Tetragonal Cs2Cd2AsBi from first principles

The starting structure is a calculated one from the Open Quantum Materials Database.

Structure relaxed by r2SCAN in the program VASP. Relaxed separately: PBEsol (VASP), the machine-learned potential PET-OMAD-S and revTPSS (VASP).

Computing times, on virtual CPUs of a shared Intel Xeon server
Method | k-points | One run
r2SCAN (VASP) | 7×7×4 | not given
r2SCAN (GPAW) | 7×7×4 | 1.7 min on 8 CPUs
PBEsol (VASP) | 7×7×4 | not given
revTPSS (VASP) | 7×7×4 | not given
TM (VASP) | 7×7×4 | not given
HSE12 (VASP) | 6×6×4 | not given
HSE06 (VASP) | 6×6×4 | not given
PET-OMAD-S | n/a | under 1 s on 1 CPU
One run is the wall time to compute the 6-atom cell from scratch, at fixed geometry with those k-points, plus any analysis of its bands, orbitals and charges, which differs between methods. HSE12 (VASP) takes its exact exchange from every second k-point along each axis. HSE06 (VASP) takes its exact exchange from every second k-point along each axis.

The density of states is a broadened average over interpolated bands, and can be 20% or more from the value at the Fermi level itself.

The crystal is tetragonal (P4mm). Its primitive cell in POSCAR format:
Cs2Cd2AsBi
1.0
4.8787 0 0
0 4.8787 0
0 0 8.9407
As Cd Cs Bi
1 2 2 1
Direct
0.5 0.5 0.847
0.5 0 0.6763
0 0.5 0.6763
0 0 0.0043
0.5 0.5 0.3078
0 0 0.4778

Property | Method and value
Formation energy (eV/atom) | r2SCAN gives −0.472, PBEsol gives −0.362, PET-OMAD-S gives −0.373, revTPSS gives −0.349
Volume per atom (Å³) | r2SCAN gives 35.47, PBEsol gives 33.94, PET-OMAD-S gives 33.75, revTPSS gives 35.07
Bulk modulus (GPa) | PET-OMAD-S gives 19
Density of states at E_F (states/eV per atom) | r2SCAN gives 0.07, PBEsol gives 0.07, revTPSS gives 0.07
Shear modulus (GPa) | PET-OMAD-S gives 12
Debye temperature from elasticity (K) | PET-OMAD-S gives 141
Highest phonon at Γ (cm⁻¹) | PBEsol gives 149, PET-OMAD-S gives 147

It has no band gap in r2SCAN, and the states at the Fermi level are mainly Bi p and As p.

At 0 K, PBEsol finds no imaginary vibration at the zone centre.